Relaxed structures from a DFT study of interstitial Cl in Bi2Te3 (R-3m)

They can include metastable forms and reference structures, such as a clean host or a free molecule. Learned potentials proposed many of the starting structures, and made any amorphous part.

A periodic cell (Bi20ClTe30, charge -1), relaxed in r2SCAN+rVV10:
51
Lattice="-10.9873 3.8061 0 -2.1975 6.3435 -10.4599 -2.1975 -8.8809 -10.4599" pbc="T T T"
Bi -8.856 -0.088 -18.923
Bi -13.187 -0.007 -18.828
Te -8.927 2.331 -17.214
Te -11.031 -1.361 -17.121
Te -6.638 -1.311 -17.149
Te -13.213 2.483 -17.084
Te -8.76 -2.519 -14.257
Te -13.14 -2.442 -14.263
Te -4.366 -2.519 -14.25
Te -10.947 1.313 -14.218
Te -13.203 5.11 -14.234
Te -8.939 5.222 -14.159
Te -6.549 1.08 -14.129
Bi -10.978 -3.797 -12.561
Bi -6.597 3.853 -12.647
Bi -6.584 -3.801 -12.498
Bi -13.161 0.041 -12.49
Bi -8.774 -0.04 -12.46
Bi -11.037 3.848 -12.464
Bi -13.151 7.656 -12.515
Bi -4.378 -0.053 -12.45
Te -8.773 2.599 -10.57
Te -6.58 6.269 -10.557
Te -8.807 -5.038 -10.45
Te -11.021 -1.322 -10.475
Te -4.405 2.575 -10.527
Te -10.949 6.396 -10.453
Te -13.159 10.113 -10.478
Te -4.405 -4.996 -10.365
Te -6.574 -1.304 -10.398
Te -2.207 -1.331 -10.355
Bi -10.928 1.227 -8.464
Bi -6.604 1.325 -8.476
Bi -2.205 1.307 -8.467
Bi -2.168 -6.404 -8.443
Bi -8.819 -2.581 -8.413
Bi -8.81 5.036 -8.434
Bi -4.396 5.075 -8.426
Bi -4.383 -2.583 -8.263
Te -2.031 -3.959 -6.773
Te -4.435 0.2 -6.796
Te -8.764 -0.035 -6.694
Te -11.021 3.758 -6.707
Te -6.614 3.791 -6.677
Te -2.219 3.79 -6.673
Cl -4.385 -2.537 -5.24
Te -8.759 2.59 -3.846
Te -4.346 2.587 -3.776
Te -2.059 -1.062 -3.709
Bi -6.616 1.327 -2.03
Bi -2.129 1.361 -2

A periodic cell (Bi20ClTe30, charge +1), relaxed in r2SCAN+rVV10:
51
Lattice="-10.9873 3.8061 0 -2.1975 6.3435 -10.4599 -2.1975 -8.8809 -10.4599" pbc="T T T"
Bi -13.21 0.037 -18.931
Bi -8.767 0.049 -18.899
Te -13.224 2.487 -17.164
Te -6.692 -1.326 -17.134
Te -10.972 -1.152 -17.127
Te -8.787 -2.532 -14.335
Te -4.408 -2.445 -14.283
Te -10.964 1.335 -14.292
Te -6.578 1.307 -14.294
Te -13.184 5.073 -14.296
Te -8.763 5.074 -14.272
Te -13.197 -2.4 -14.139
Bi -10.95 -3.983 -12.671
Bi -6.617 -3.805 -12.572
Bi -8.789 0.012 -12.545
Bi -4.4 0.018 -12.52
Bi -10.995 3.827 -12.536
Bi -6.637 3.769 -12.529
Bi -13.203 7.568 -12.516
Bi -13.207 0.271 -12.448
Te -11.032 -1.539 -10.7
Te -8.809 -5.107 -10.524
Te -4.398 -5.039 -10.49
Te -6.601 -1.288 -10.48
Te -13.187 2.527 -10.518
Te -8.863 2.464 -10.463
Te -2.233 6.257 -10.538
Te -4.345 2.484 -10.377
Te -11.023 6.312 -10.441
Te -6.743 6.322 -10.409
Bi -10.974 0.693 -8.783
Bi -2.301 -6.496 -8.459
Bi -8.757 -2.639 -8.455
Bi -4.522 5.088 -8.459
Bi -4.37 -2.562 -8.411
Bi -6.634 1.233 -8.428
Bi -8.874 5.184 -8.204
Bi -2.237 1.534 -8.147
Cl -11.776 2.742 -7.348
Te -2.225 -4.062 -6.76
Te -6.599 -3.825 -6.656
Te -8.868 -0.126 -6.747
Te -6.648 3.739 -6.654
Te -4.451 -0.01 -6.646
Te -2.341 4.014 -6.614
Te -11.021 4.688 -5.822
Te -8.813 2.418 -3.943
Te -2.221 -1.241 -3.77
Te -4.417 2.544 -3.812
Bi -6.664 1.223 -2.094
Bi -2.299 1.225 -2.009

A periodic cell (Bi20ClTe30, atomic moments summing to 0.7 μB), relaxed in r2SCAN+rVV10:
51
Lattice="-10.9873 3.8061 0 -2.1975 6.3435 -10.4599 -2.1975 -8.8809 -10.4599" pbc="T T T"
Bi -13.224 0.012 -18.926
Bi -8.765 0.033 -18.911
Te -13.229 2.473 -17.164
Te -6.68 -1.346 -17.14
Te -10.955 -1.152 -17.146
Te -8.794 -2.547 -14.315
Te -4.396 -2.481 -14.254
Te -10.999 1.324 -14.271
Te -6.604 1.295 -14.293
Te -13.191 5.065 -14.3
Te -8.786 5.087 -14.285
Te -13.152 -2.314 -14.016
Bi -10.961 -3.982 -12.63
Bi -6.62 -3.813 -12.556
Bi -13.209 7.572 -12.554
Bi -8.812 0.008 -12.544
Bi -4.409 0.021 -12.521
Bi -10.998 3.832 -12.53
Bi -6.603 3.765 -12.528
Bi -13.218 0.269 -12.369
Te -11.006 -1.569 -10.681
Te -8.798 -5.125 -10.502
Te -4.397 -5.036 -10.482
Te -6.61 -1.293 -10.482
Te -2.228 -1.165 -10.459
Te -8.876 2.468 -10.473
Te -2.24 6.248 -10.535
Te -11.033 6.323 -10.463
Te -4.387 2.501 -10.439
Te -6.729 6.338 -10.442
Bi -10.995 0.706 -8.789
Bi -2.298 -6.502 -8.456
Bi -8.763 -2.655 -8.458
Bi -6.641 1.227 -8.458
Bi -4.525 5.062 -8.466
Bi -4.362 -2.553 -8.413
Bi -2.194 1.402 -8.203
Bi -8.894 5.168 -8.209
Cl -11.594 2.705 -7.267
Te -2.242 -4.066 -6.76
Te -8.879 -0.126 -6.774
Te -6.595 -3.834 -6.669
Te -4.457 -0.011 -6.663
Te -6.671 3.735 -6.672
Te -2.345 3.955 -6.678
Te -10.999 4.898 -5.861
Te -8.826 2.438 -3.949
Te -2.225 -1.228 -3.788
Te -4.42 2.547 -3.809
Bi -6.673 1.216 -2.104
Bi -2.294 1.24 -2.012

A periodic cell (Bi20ClTe30, charge +1), relaxed in r2SCAN+rVV10:
51
Lattice="-10.9873 3.8061 0 -2.1975 6.3435 -10.4599 -2.1975 -8.8809 -10.4599" pbc="T T T"
Bi -8.741 -0.601 -19.291
Bi -13.124 0.024 -18.927
Te -10.956 -1.393 -17.243
Te -6.631 -1.375 -17.25
Te -13.194 2.547 -17.14
Te -6.558 1.132 -14.417
Te -13.133 -2.464 -14.347
Te -8.748 -2.511 -14.323
Te -4.319 -2.523 -14.298
Te -10.959 1.301 -14.252
Te -13.165 5.082 -14.286
Te -8.777 5.196 -14.148
Bi -6.505 3.621 -12.702
Bi -10.963 -3.762 -12.565
Bi -6.552 -3.771 -12.567
Bi -13.19 -0.029 -12.561
Bi -4.42 -0.046 -12.556
Bi -13.186 7.629 -12.62
Bi -8.757 -0.036 -12.528
Bi -11.063 3.756 -12.471
Te -6.61 6.077 -10.773
Te -8.758 -5.08 -10.587
Te -4.371 2.516 -10.55
Te -4.414 -5.174 -10.546
Te -8.781 2.484 -10.528
Te -10.953 6.407 -10.523
Te -10.9 -1.3 -10.399
Te -6.582 -1.291 -10.437
Te -2.313 -1.287 -10.402
Bi -2.203 -6.355 -8.472
Bi -11.066 1.309 -8.467
Bi -6.582 1.331 -8.48
Bi -2.126 1.35 -8.469
Bi -8.842 4.991 -8.484
Bi -4.327 4.995 -8.505
Bi -8.808 -2.224 -8.162
Bi -4.435 -2.356 -8.139
Cl -7.032 -4.622 -7.758
Te -2.204 -3.866 -6.668
Te -4.315 0.187 -6.656
Te -11.034 3.797 -6.704
Te -6.595 3.795 -6.735
Te -2.161 3.831 -6.706
Te -8.89 0.24 -6.607
Te -6.59 -2.918 -5.819
Te -2.165 -1.274 -3.929
Te -4.352 2.637 -3.873
Te -8.783 2.664 -3.872
Bi -2.166 1.313 -2.133
Bi -6.607 1.557 -2.041
Te -10.965 3.818 -0.067

A periodic cell (Bi20ClTe30, charge -1), relaxed in r2SCAN+rVV10:
51
Lattice="-10.9873 3.8061 0 -2.1975 6.3435 -10.4599 -2.1975 -8.8809 -10.4599" pbc="T T T"
Bi -8.703 0.013 -18.924
Te -6.498 -1.315 -17.21
Te -13.119 2.751 -17.161
Te -10.423 -1.598 -16.963
Bi -13.166 -0.25 -16.913
Te -13.215 5.138 -14.576
Te -10.932 1.049 -14.539
Te -6.566 1.32 -14.389
Te -13.185 -2.574 -14.266
Te -4.345 -2.505 -14.314
Te -8.643 -2.598 -14.188
Bi -11.018 3.604 -12.961
Bi -13.273 7.616 -12.791
Bi -4.345 0.043 -12.674
Bi -13.161 0.016 -12.571
Bi -8.727 -0.027 -12.6
Bi -6.643 3.822 -12.64
Bi -10.977 -3.849 -12.505
Bi -6.613 -3.885 -12.433
Cl -11.365 5.76 -11.396
Te -8.878 2.612 -10.677
Te -6.525 -1.231 -10.622
Te -13.161 2.557 -10.624
Te -4.383 2.579 -10.604
Te -4.308 -5.11 -10.525
Te -8.729 -5.022 -10.493
Te -10.93 -1.25 -10.542
Te -6.628 6.324 -10.529
Te -11.008 7.629 -9.159
Bi -2.144 -6.386 -8.554
Bi -4.338 -2.502 -8.568
Bi -6.603 1.32 -8.594
Bi -8.715 -2.499 -8.527
Bi -10.989 1.33 -8.542
Bi -2.11 1.518 -8.487
Bi -4.462 5.045 -8.481
Bi -8.969 5.285 -8.548
Te -4.417 -0.004 -6.922
Te -6.733 3.782 -6.861
Te -6.541 -3.818 -6.767
Te -2.206 -3.816 -6.819
Te -8.776 0.053 -6.803
Te -11.04 3.818 -6.749
Te -2.798 3.531 -6.416
Te -6.589 -1.189 -3.915
Te -2.231 -1.19 -3.944
Te -8.765 2.586 -3.865
Te -4.652 2.443 -3.689
Bi -6.709 1.25 -1.973
Bi -2.202 1.229 -2.026
Te -0.056 -0.01 -0.149

A periodic cell (Bi38ClTe57, charge -1), relaxed in r2SCAN+rVV10:
96
Lattice="-4.3949 10.1496 -10.4599 -15.3822 3.8061 0 -4.3949 12.687 10.4599" pbc="T T T"
Te -19.744 13.974 -10.425
Bi -8.798 12.649 -8.462
Bi -17.586 12.652 -8.424
Bi -13.196 12.687 -8.427
Te -13.198 15.24 -6.766
Te -4.411 7.601 -6.746
Te -15.366 11.402 -6.715
Te -10.982 11.404 -6.747
Te -6.607 11.392 -6.74
Te -17.588 15.183 -6.733
Te -8.787 15.16 -6.738
Te -10.973 6.371 -3.717
Te -6.596 6.358 -3.709
Te -17.596 10.164 -3.745
Te -13.167 10.164 -3.712
Te -8.789 10.151 -3.709
Te -4.42 10.172 -3.727
Te -15.363 13.932 -3.719
Te -10.971 13.93 -3.698
Te -6.603 13.944 -3.718
Te -13.181 17.567 -3.653
Te -17.59 17.78 -3.701
Te -8.816 17.786 -3.706
Bi -13.189 20.313 -2.206
Bi -6.594 16.506 -2.053
Bi -13.163 5.08 -2.049
Bi -8.781 5.116 -1.994
Bi -4.382 5.076 -2.03
Bi -15.375 8.916 -2.035
Bi -10.964 8.897 -1.991
Bi -6.578 8.894 -1.993
Bi -17.578 12.698 -2.047
Bi -13.158 12.682 -1.993
Bi -8.767 12.672 -1.994
Bi -15.39 16.45 -1.994
Bi -19.769 16.501 -2.011
Bi -10.974 16.451 -1.985
Bi -17.627 20.323 -1.99
Bi -8.722 20.323 -1.975
Te -11.024 19.054 -0.05
Te -13.186 22.782 -0.057
Te -10.994 3.738 -0.044
Te -6.593 3.805 0
Te -2.189 3.873 0.045
Te -13.22 7.598 -0.032
Te -4.377 7.599 -0.015
Te -15.433 11.448 -0.018
Te -17.572 15.21 0.001
Te -13.221 15.232 -0.004
Te -8.75 15.22 0.005
Te -19.782 19.046 -0.002
Te -15.357 19.059 -0.048
Te -21.925 22.807 0.017
Te -17.596 22.851 0.015
Te -8.788 7.671 0.062
Te -10.949 11.394 0.054
Te -6.618 11.387 0.052
Bi -11.043 6.274 1.957
Bi -6.557 6.3 1.989
Bi -13.252 10.127 1.975
Bi -4.344 10.127 1.99
Bi -10.998 14 1.986
Bi -6.581 14 1.991
Bi -17.59 17.753 2.014
Bi -13.208 17.776 1.998
Bi -8.817 17.767 1.996
Bi -19.778 21.557 2.046
Bi -15.399 21.556 1.995
Bi -11.011 21.552 1.995
Bi -15.402 6.339 2.053
Bi -17.592 10.149 2.067
Bi -15.381 13.945 2.053
Bi -8.785 10.136 2.228
Te -11.168 8.743 3.611
Te -6.409 8.764 3.665
Te -13.156 12.665 3.703
Te -8.79 12.895 3.656
Te -19.767 16.475 3.704
Te -15.374 16.506 3.721
Te -11.005 16.52 3.702
Te -6.608 16.517 3.718
Te -17.556 20.278 3.73
Te -13.189 20.297 3.708
Te -15.393 8.879 3.751
Te -17.561 12.692 3.762
Cl -8.787 10.15 5.22
Te -15.398 11.412 6.699
Te -17.568 15.229 6.712
Te -13.184 15.289 6.745
Te -19.765 19.071 6.736
Te -11.159 11.529 6.795
Te -8.776 15.215 6.765
Te -6.42 11.552 6.851
Bi -15.369 13.954 8.395
Bi -11.019 13.998 8.47
Bi -6.539 14.026 8.501

A periodic cell (Bi38ClTe57, charge +1), relaxed in r2SCAN+rVV10:
96
Lattice="-4.3949 10.1496 -10.4599 -15.3822 3.8061 0 -4.3949 12.687 10.4599" pbc="T T T"
Bi -17.585 12.716 -8.458
Bi -13.172 12.655 -8.468
Bi -8.777 12.695 -8.491
Te -4.423 7.679 -6.751
Te -6.596 11.44 -6.758
Te -15.374 11.456 -6.757
Te -10.953 11.459 -6.758
Te -17.583 15.231 -6.754
Te -8.785 15.17 -6.769
Te -13.224 15.16 -6.747
Te -6.58 6.307 -3.823
Te -10.98 6.374 -3.727
Te -8.783 10.17 -3.732
Te -4.394 10.206 -3.721
Te -17.549 10.264 -3.735
Te -13.158 10.251 -3.687
Te -15.382 13.993 -3.697
Te -10.947 13.996 -3.692
Te -6.583 13.97 -3.696
Te -17.582 17.746 -3.693
Te -13.194 17.704 -3.69
Te -8.785 17.729 -3.688
Bi -4.363 4.914 -2.262
Bi -8.724 5.064 -2.106
Bi -6.583 8.887 -2.057
Bi -13.211 20.292 -2.051
Bi -13.091 5.073 -1.975
Bi -10.963 8.903 -2.01
Bi -8.721 12.657 -1.991
Bi -17.598 12.783 -1.998
Bi -13.109 12.772 -2.003
Bi -19.777 16.511 -1.981
Bi -15.408 16.472 -1.972
Bi -10.993 16.519 -1.997
Bi -6.569 16.485 -1.972
Bi -17.612 20.277 -1.992
Bi -8.78 20.292 -2.047
Bi -15.364 9.21 -1.897
Te -4.388 7.295 -0.192
Te -6.571 3.713 -0.129
Te -2.164 3.753 -0.089
Te -6.587 11.328 -0.065
Te -13.171 22.847 -0.1
Te -10.968 3.796 -0.02
Te -13.183 7.644 -0.007
Te -8.78 7.572 -0.04
Te -10.979 11.422 0.021
Te -11.072 19.066 -0.007
Te -21.988 22.848 0.003
Te -17.591 22.833 -0.031
Te -15.382 11.528 0.054
Te -13.201 15.237 0.064
Te -8.702 15.182 0.149
Te -17.637 15.272 0.105
Te -19.804 19.017 0.087
Te -15.482 19.007 0.121
Bi -4.393 9.625 1.647
Bi -6.679 6.178 1.977
Bi -15.391 6.317 1.98
Bi -11.018 6.345 1.999
Bi -17.544 10.022 2.002
Bi -8.748 10.106 1.981
Bi -8.907 17.855 2
Bi -19.813 21.648 1.987
Bi -15.351 21.62 1.991
Bi -11.013 21.597 2.016
Bi -13.169 10.156 2.053
Bi -11.022 13.945 2.075
Bi -15.442 14.039 2.131
Bi -13.207 17.775 2.067
Bi -6.654 14.202 2.267
Bi -17.626 17.958 2.28
Cl -5.007 11.676 3.24
Te -6.581 8.651 3.595
Te -17.652 12.585 3.65
Te -15.364 8.821 3.717
Te -10.964 8.861 3.704
Te -8.813 12.636 3.734
Te -10.997 16.496 3.749
Te -13.183 20.337 3.731
Te -13.213 12.678 3.769
Te -15.389 16.546 3.829
Te -6.719 16.764 3.754
Te -17.503 20.522 3.754
Te -19.723 17.613 4.642
Te -8.782 15.061 6.579
Te -11.058 11.334 6.71
Te -6.621 11.325 6.683
Te -15.41 11.389 6.747
Te -17.612 15.24 6.723
Te -13.22 15.201 6.668
Te -19.732 19.251 6.925
Bi -11.007 13.92 8.335
Bi -6.626 13.856 8.414
Bi -15.388 13.952 8.398
Te -4.396 12.673 10.421

A periodic cell (Bi38ClTe57, atomic moments summing to 0.7 μB), relaxed in r2SCAN+rVV10:
96
Lattice="-4.3949 10.1496 -10.4599 -15.3822 3.8061 0 -4.3949 12.687 10.4599" pbc="T T T"
Bi -13.22 12.648 -8.5
Bi -17.614 12.694 -8.481
Bi -8.816 12.68 -8.444
Te -4.424 7.661 -6.771
Te -15.4 11.425 -6.786
Te -6.611 11.414 -6.753
Te -17.597 15.199 -6.751
Te -11.011 11.44 -6.744
Te -13.228 15.13 -6.748
Te -8.817 15.172 -6.737
Te -6.595 6.39 -3.755
Te -11.005 6.406 -3.726
Te -17.537 10.197 -3.695
Te -13.202 10.193 -3.657
Te -8.768 10.176 -3.683
Te -4.387 10.164 -3.69
Te -6.595 13.946 -3.703
Te -15.365 13.953 -3.678
Te -10.949 13.952 -3.655
Te -17.574 17.724 -3.706
Te -13.183 17.723 -3.706
Te -8.811 17.775 -3.734
Bi -4.391 4.992 -2.164
Bi -8.776 5.093 -2.072
Bi -17.571 20.309 -2.074
Bi -13.201 20.314 -2.057
Bi -8.814 20.336 -2.081
Bi -13.166 5.124 -1.998
Bi -10.972 8.913 -2.008
Bi -6.568 8.899 -1.985
Bi -17.57 12.708 -1.99
Bi -13.142 12.714 -1.964
Bi -8.734 12.684 -1.953
Bi -19.758 16.505 -1.991
Bi -15.357 16.489 -1.987
Bi -10.959 16.505 -1.996
Bi -6.579 16.511 -2.046
Bi -15.376 9.024 -1.848
Te -6.601 3.709 -0.12
Te -4.386 7.413 -0.075
Te -17.595 22.842 -0.084
Te -22.002 22.87 -0.062
Te -13.207 22.863 -0.064
Te -10.983 3.811 -0.034
Te -2.225 3.791 -0.009
Te -8.794 7.59 -0.007
Te -13.171 7.654 0.048
Te -19.794 19.062 -0.033
Te -15.341 19.092 -0.047
Te -11.038 19.081 -0.046
Te -10.975 11.429 0.059
Te -6.551 11.42 0.081
Te -15.381 11.527 0.118
Te -17.626 15.218 0.084
Te -13.179 15.241 0.063
Te -8.755 15.231 0.054
Bi -4.435 9.734 1.87
Bi -17.499 17.841 1.916
Bi -19.817 21.632 1.925
Bi -6.687 6.159 1.97
Bi -15.406 6.321 2.003
Bi -11.018 6.333 2.029
Bi -8.77 10.118 2.029
Bi -13.205 17.777 2.048
Bi -8.876 17.834 1.97
Bi -15.373 21.64 1.999
Bi -11.035 21.583 1.985
Bi -17.551 10.053 2.065
Bi -13.178 10.16 2.081
Bi -15.396 13.979 2.102
Bi -10.97 13.957 2.074
Bi -6.552 14.1 2.122
Te -6.648 8.597 3.636
Te -17.592 20.383 3.644
Te -10.972 8.849 3.74
Te -17.585 12.581 3.716
Te -8.741 12.678 3.734
Te -10.979 16.536 3.734
Te -6.678 16.683 3.669
Te -13.202 20.35 3.714
Te -15.359 8.82 3.755
Te -13.169 12.71 3.779
Te -15.403 16.576 3.751
Cl -4.889 11.367 3.92
Te -19.544 17.829 4.072
Te -11.016 11.384 6.649
Te -8.778 15.174 6.624
Te -15.406 11.424 6.701
Te -6.638 11.448 6.712
Te -17.623 15.31 6.708
Te -13.219 15.258 6.659
Te -19.794 19.247 6.96
Bi -11.008 13.947 8.316
Bi -15.403 13.996 8.372
Bi -6.637 13.94 8.472
Te -4.412 12.696 10.424

A periodic cell (Bi38ClTe57, charge -1), relaxed in r2SCAN+rVV10:
96
Lattice="-4.3949 10.1496 -10.4599 -15.3822 3.8061 0 -4.3949 12.687 10.4599" pbc="T T T"
Te -19.744 13.967 -10.427
Bi -17.58 12.661 -8.406
Bi -13.187 12.697 -8.407
Bi -8.792 12.662 -8.443
Te -4.413 7.611 -6.708
Te -15.369 11.417 -6.678
Te -10.984 11.412 -6.712
Te -6.611 11.403 -6.707
Te -17.592 15.195 -6.699
Te -8.791 15.178 -6.702
Te -13.197 15.252 -6.728
Te -10.969 6.359 -3.751
Te -17.593 10.152 -3.78
Te -4.414 10.163 -3.759
Te -15.364 13.925 -3.756
Te -6.596 6.35 -3.744
Te -8.787 10.142 -3.741
Te -13.167 10.151 -3.75
Te -10.969 13.917 -3.74
Te -6.596 13.938 -3.749
Te -13.175 17.554 -3.682
Te -17.591 17.762 -3.733
Te -8.809 17.771 -3.734
Bi -13.197 20.305 -2.219
Bi -13.168 5.079 -2.061
Bi -15.382 8.906 -2.054
Bi -17.581 12.69 -2.06
Bi -6.597 16.502 -2.064
Bi -8.788 5.102 -2.012
Bi -4.392 5.065 -2.05
Bi -10.973 8.89 -2.006
Bi -6.583 8.892 -2.009
Bi -13.167 12.673 -2.012
Bi -8.774 12.666 -2.011
Bi -15.392 16.441 -2.007
Bi -10.983 16.438 -2
Bi -19.774 16.496 -2.018
Bi -17.636 20.316 -2.004
Bi -8.73 20.316 -1.99
Te -15.355 19.059 -0.057
Te -13.181 22.788 -0.051
Te -10.995 3.751 -0.036
Te -6.593 3.806 0.002
Te -2.188 3.858 0.039
Te -13.22 7.603 -0.029
Te -4.383 7.604 -0.02
Te -15.433 11.447 -0.021
Te -17.574 15.216 -0.005
Te -13.223 15.231 -0.007
Te -8.747 15.222 0.007
Te -19.779 19.043 0.005
Te -11.017 19.052 -0.046
Te -21.925 22.807 0.02
Te -17.59 22.846 0.021
Te -8.791 7.664 0.055
Te -10.954 11.395 0.05
Te -6.624 11.388 0.061
Bi -11.035 6.296 1.983
Bi -6.55 6.31 2
Bi -13.246 10.134 1.991
Bi -4.335 10.134 2.003
Bi -10.989 14.013 1.999
Bi -6.58 14.008 2.005
Bi -17.586 17.757 2.022
Bi -13.203 17.784 2.013
Bi -8.804 17.776 2.016
Bi -15.39 21.559 2.01
Bi -11.001 21.558 2.011
Bi -15.397 6.34 2.065
Bi -17.591 10.15 2.069
Bi -15.374 13.948 2.063
Bi -19.775 21.567 2.061
Bi -8.777 10.143 2.244
Te -11.184 8.763 3.66
Te -6.396 8.771 3.685
Te -13.162 12.681 3.733
Te -8.798 12.908 3.683
Te -19.767 16.492 3.736
Te -11.006 16.534 3.739
Te -13.189 20.306 3.744
Te -15.407 8.887 3.774
Te -17.56 12.696 3.785
Te -15.38 16.51 3.751
Te -6.607 16.522 3.758
Te -17.56 20.287 3.758
Cl -8.789 10.15 5.219
Te -15.397 11.411 6.673
Te -17.557 15.221 6.688
Te -8.779 15.201 6.73
Te -13.182 15.273 6.703
Te -19.762 19.058 6.699
Te -11.17 11.525 6.778
Te -6.404 11.53 6.802
Bi -15.37 13.956 8.391
Bi -11.029 13.99 8.46
Bi -6.544 14.003 8.475

A periodic cell (Bi38ClTe57, charge +1), relaxed in r2SCAN+rVV10:
96
Lattice="-4.3949 10.1496 -10.4599 -15.3822 3.8061 0 -4.3949 12.687 10.4599" pbc="T T T"
Bi -13.163 12.668 -8.462
Bi -8.765 12.698 -8.483
Bi -17.58 12.725 -8.446
Te -4.418 7.681 -6.713
Te -6.595 11.445 -6.732
Te -15.373 11.479 -6.727
Te -10.955 11.467 -6.734
Te -17.583 15.243 -6.725
Te -13.219 15.172 -6.724
Te -8.794 15.179 -6.743
Te -6.584 6.309 -3.846
Te -10.98 6.363 -3.763
Te -17.549 10.235 -3.773
Te -8.781 10.167 -3.762
Te -4.396 10.19 -3.751
Te -13.158 10.258 -3.722
Te -15.381 13.979 -3.717
Te -10.952 13.982 -3.73
Te -6.581 13.956 -3.727
Te -17.573 17.736 -3.726
Te -13.185 17.695 -3.72
Te -8.789 17.714 -3.72
Bi -4.382 4.923 -2.258
Bi -8.743 5.06 -2.111
Bi -6.595 8.89 -2.059
Bi -13.223 20.271 -2.058
Bi -8.801 20.285 -2.059
Bi -13.099 5.063 -1.986
Bi -10.975 8.901 -2.029
Bi -8.744 12.658 -2.008
Bi -17.608 12.76 -2.019
Bi -13.121 12.773 -2.005
Bi -19.781 16.503 -1.995
Bi -15.41 16.473 -1.98
Bi -11.002 16.503 -2.01
Bi -6.579 16.475 -1.985
Bi -17.617 20.27 -2.011
Bi -15.366 9.204 -1.917
Te -4.398 7.31 -0.185
Te -6.573 3.708 -0.133
Te -2.172 3.78 -0.078
Te -13.167 22.843 -0.095
Te -10.966 3.796 -0.028
Te -13.182 7.638 -0.013
Te -8.785 7.581 -0.041
Te -10.979 11.42 0.024
Te -6.59 11.362 -0.046
Te -11.061 19.056 -0.005
Te -17.59 22.834 -0.037
Te -21.991 22.851 -0.001
Te -15.378 11.521 0.056
Te -13.194 15.245 0.072
Te -8.714 15.176 0.146
Te -17.62 15.252 0.086
Te -19.793 19.023 0.083
Te -15.489 19.003 0.116
Bi -4.382 9.634 1.668
Bi -6.666 6.178 1.978
Bi -15.382 6.333 1.993
Bi -11.004 6.35 2.006
Bi -17.539 10.049 2.029
Bi -8.743 10.112 2.005
Bi -8.885 17.853 2.018
Bi -15.343 21.626 2.002
Bi -10.996 21.6 2.026
Bi -19.807 21.662 1.997
Bi -13.159 10.155 2.068
Bi -11.013 13.947 2.091
Bi -15.425 14.046 2.136
Bi -13.203 17.791 2.073
Bi -6.644 14.172 2.236
Bi -17.629 17.954 2.292
Cl -5.012 11.654 3.247
Te -6.586 8.648 3.628
Te -10.965 8.859 3.741
Te -17.638 12.605 3.697
Te -15.367 8.839 3.756
Te -8.812 12.646 3.772
Te -13.22 12.68 3.795
Te -11.006 16.507 3.776
Te -6.704 16.727 3.77
Te -13.185 20.352 3.759
Te -17.507 20.537 3.782
Te -15.394 16.557 3.854
Te -19.735 17.579 4.632
Te -8.782 15.072 6.56
Te -13.211 15.19 6.645
Te -11.044 11.316 6.673
Te -15.412 11.377 6.711
Te -6.631 11.35 6.69
Te -17.614 15.223 6.692
Te -19.717 19.258 6.905
Bi -11.011 13.9 8.328
Bi -15.401 13.944 8.383
Bi -6.628 13.891 8.417
Te -4.396 12.683 10.424

A periodic cell (Bi20ClTe30, charge -1), relaxed in r2SCAN+rVV10:
51
Lattice="-10.9873 3.8061 0 -2.1975 6.3435 -10.4599 -2.1975 -8.8809 -10.4599" pbc="T T T"
Bi -8.789 0.019 -18.981
Bi -13.191 0.056 -18.99
Te -11.045 -1.026 -17.268
Te -6.603 -1.33 -17.237
Te -13.188 2.518 -17.174
Te -4.344 -2.507 -14.356
Te -10.917 1.302 -14.26
Te -6.534 1.334 -14.31
Te -13.137 5.069 -14.297
Te -8.757 5.081 -14.283
Te -13.336 -2.417 -14.22
Te -8.633 -2.314 -14.224
Bi -10.981 -3.775 -12.682
Bi -6.55 -3.758 -12.562
Bi -4.364 -0.018 -12.606
Bi -13.191 0.027 -12.544
Bi -8.698 0.087 -12.478
Bi -10.963 3.79 -12.517
Bi -6.556 3.827 -12.547
Bi -13.153 7.54 -12.499
Te -8.786 -5.034 -10.578
Te -10.952 -1.351 -10.599
Te -4.348 -5.044 -10.501
Te -6.544 -1.313 -10.504
Te -13.189 2.54 -10.494
Te -4.418 2.458 -10.525
Te -8.792 2.631 -10.374
Te -10.95 6.296 -10.42
Te -6.604 6.275 -10.402
Bi -4.318 5.03 -8.554
Bi -2.191 -6.38 -8.479
Bi -11.023 1.167 -8.51
Bi -6.536 1.215 -8.494
Bi -2.215 1.211 -8.471
Bi -4.374 -2.556 -8.394
Bi -8.764 -2.537 -8.449
Bi -8.777 5.025 -8.19
Te -11.163 3.576 -6.776
Te -6.343 3.652 -6.81
Te -2.159 3.758 -6.762
Te -2.213 -3.908 -6.69
Te -6.593 -3.839 -6.708
Te -4.408 -0.061 -6.666
Te -8.807 -0.04 -6.72
Cl -8.672 5.044 -5.337
Te -2.156 -1.252 -3.797
Te -4.405 2.567 -3.807
Te -8.74 2.313 -3.704
Bi -6.562 1.204 -2.02
Bi -2.255 1.297 -2.04
Te -10.947 3.868 -0.17
